Relaxed structures: CaSi2

One point defect at a time was put into CaSi2: Si vacancy (site 2 of 2); Si interstitial. The perfect cell has 24 atoms. Its lattice was held, and the atoms relaxed.

A neutral Si vacancy (site 2 of 2) in CaSi2 (R-3m), 24-atom cell, relaxed in PBE (GPAW):
{"group": "R3m", "cell": {"a": 7.763, "c": 30.429}, "sites": [["Ca", "3a", 0, 0, 0.0843], ["Ca", "3a", 0, 0, 0.9196], ["Ca", "9b", 0.0012, 0.5006, 0.0796], ["Ca", "9b", 0.1708, 0.3417, 0.253], ["Si", "3a", 0, 0, 0.3461], ["Si", "3a", 0, 0, 0.6544], ["Si", "3a", 0, 0, 0.8173], ["Si", "9b", 0.1668, 0.3337, 0.5166], ["Si", "9b", 0.1676, 0.3351, 0.9851], ["Si", "9b", 0.1685, 0.337, 0.6799], ["Si", "9b", 0.1718, 0.3437, 0.151]]}

A neutral Si interstitial in CaSi2 (R-3m), 24-atom cell, relaxed in PBE (GPAW):
25
Lattice="-7.7626 0 0 -3.8813 6.7226 0 -3.8813 2.2409 -10.1431" pbc="T T T"
Si -13.585 7.943 -9.753
Si -11.63 4.544 -9.704
Si -7.776 4.544 -9.704
Si -9.703 7.855 -9.683
Ca -7.72 2.287 -7.744
Ca -3.924 2.287 -7.744
Ca -5.822 5.685 -7.73
Ca -9.703 5.583 -7.559
Si -9.703 3.108 -5.694
Si -11.682 6.835 -5.669
Si -7.724 6.835 -5.669
Si -5.822 3.465 -5.574
Si -5.822 5.756 -4.627
Si -7.694 2.297 -4.546
Si -3.95 2.297 -4.546
Si -10.923 4.919 -4.543
Si -8.484 4.919 -4.543
Ca -5.822 3.565 -2.513
Ca -9.703 3.372 -2.359
Ca -11.673 6.806 -2.419
Ca -7.734 6.806 -2.419
Si -5.822 1.221 -0.465
Si -7.767 4.543 -0.379
Si -3.877 4.543 -0.379
Si -1.941 1.152 -0.341
